Relaxed structures: NbSbBr

Biaxial strain was applied to NbSbBr in the (0001) plane. Positive strain is tensile. The atoms and the rest of the lattice relaxed, so that the only stress is the imposed one.

NbSbBr (P-6m2), -1% biaxial strain in the (0001) plane, relaxed in rev-vdW-DF2 (VASP):
{"group": "P-6m2", "cell": {"a": 3.268, "c": 15.062}, "sites": [["Br", "2i", "2/3", "1/3", 0.3739], ["Nb", "1b", 0, 0, 0.5], ["Nb", "1e", "2/3", "1/3", 0], ["Sb", "2g", 0, 0, 0.1469]]}

NbSbBr (P-6m2), -0.5% biaxial strain in the (0001) plane, relaxed in rev-vdW-DF2 (VASP):
{"group": "P-6m2", "cell": {"a": 3.285, "c": 15.012}, "sites": [["Br", "2i", "2/3", "1/3", 0.3739], ["Nb", "1b", 0, 0, 0.5], ["Nb", "1e", "2/3", "1/3", 0], ["Sb", "2g", 0, 0, 0.1466]]}

NbSbBr (P-6m2), +0.5% biaxial strain in the (0001) plane, relaxed in rev-vdW-DF2 (VASP):
{"group": "P-6m2", "cell": {"a": 3.318, "c": 14.906}, "sites": [["Br", "2i", "2/3", "1/3", 0.3739], ["Nb", "1b", 0, 0, 0.5], ["Nb", "1e", "2/3", "1/3", 0], ["Sb", "2g", 0, 0, 0.146]]}

NbSbBr (P-6m2), +1% biaxial strain in the (0001) plane, relaxed in rev-vdW-DF2 (VASP):
{"group": "P-6m2", "cell": {"a": 3.334, "c": 14.849}, "sites": [["Br", "2i", "2/3", "1/3", 0.3739], ["Nb", "1b", 0, 0, 0.5], ["Nb", "1e", "2/3", "1/3", 0], ["Sb", "2g", 0, 0, 0.1459]]}

NbSbBr (P-6m2), +1% biaxial strain in the (0001) plane, other dimensions held, relaxed in rev-vdW-DF2 (VASP):
{"group": "P-6m2", "cell": {"a": 3.334, "c": 14.961}, "sites": [["Br", "2i", "2/3", "1/3", 0.3747], ["Nb", "1b", 0, 0, 0.5], ["Nb", "1e", "2/3", "1/3", 0], ["Sb", "2g", 0, 0, 0.1451]]}
